Computed properties of Nb2Si6C5Ge3 (P3m1)

This crystal was built from Sn2Si6C5Ge3 (P3m1; itself made from SiC by substitution) by replacing Sn by Nb.

Method
VASP relaxed the cell in rev-vdW-DF2, with PBE PAW potentials (C, Si, Ge_d, Nb_sv), a 520 eV cutoff, Gaussian smearing of 0.1 eV.

Computing times, on virtual CPUs of a shared server
Method | k-points | One run
rev-vdW-DF2 (VASP) | 12×12×1 | 3.6 min on 8 CPUs
One run is the wall time to compute the 16-atom cell from scratch, at fixed geometry with those k-points, plus any analysis of its bands, orbitals and charges, which differs between methods.

An atom moved by 1.1 Å as the cell relaxed, so its bonds may not be those that it was built with. A machine-learned potential finds that this structure, once disturbed, distorts and gains at least 258 meV per atom. The density of states is a broadened average over interpolated bands, and can be 20% or more from the value at the Fermi level itself. The formation energy's elemental references include diamond-cubic C.

Structure
The crystal is trigonal (P3m1). Its primitive cell in POSCAR format:
Nb2Si6C5Ge3
1.0
2.6901 0 -1.5531
-2.6901 0 -1.5531
0 27.2075 0
C Si Ge Nb
5 6 3 2
Direct
0.6667 0.3333 0.1204
0.3333 0.6667 0.2131
0.3333 0.6667 0.0277
0 0 0.9343
0.3333 0.6667 0.4749
0.6667 0.3333 0.1897
0.3333 0.6667 0.2825
0.3333 0.6667 0.0967
0 0 0.0038
0.6667 0.3333 0.7208
0.3333 0.6667 0.9104
0 0 0.343
0.6667 0.3333 0.6289
0.3333 0.6667 0.8183
0 0 0.4392
0.3333 0.6667 0.5483

Properties
Property | rev-vdW-DF2
Formation energy (eV/atom) | 0.105
Volume per atom (Å³) | 14.21
Density of states within 0.4 eV of E_F (states/eV per atom) | 0.30

It has no band gap in rev-vdW-DF2. The tight-binding model GFN1-xTB has no result, as it failed a test of convergence.

Stability
In rev-vdW-DF2 it is unstable against its elements.